Relaxed structures: NiGe

In NiGe, every Ni atom was replaced by Co, Ru or Pd. Each began in the structure of NiGe, and the atoms and the lattice relaxed within its symmetry.

NiGe (P213), relaxed in PBEsol (VASP):
{"group": "P2_13", "cell": {"a": 4.66}, "sites": [["Ge", "4a", 0.1577, 0.3423, 0.6577], ["Ni", "4a", 0.1442, 0.1442, 0.1442]]}

RuGe (P213), relaxed in PBEsol (VASP):
{"group": "P2_13", "cell": {"a": 4.831}, "sites": [["Ge", "4a", 0.1627, 0.3373, 0.6627], ["Ru", "4a", 0.1297, 0.1297, 0.1297]]}

PdGe (P213), relaxed in PBEsol (VASP):
{"group": "P2_13", "cell": {"a": 4.976}, "sites": [["Ge", "4a", 0.1605, 0.3395, 0.6605], ["Pd", "4a", 0.1556, 0.1556, 0.1556]]}

RuGe (P213), held on the lattice of NiGe, relaxed in PBEsol (VASP):
{"group": "P2_13", "cell": {"a": 4.66}, "sites": [["Ge", "4a", 0.1594, 0.3406, 0.6594], ["Ru", "4a", 0.1379, 0.1379, 0.1379]]}
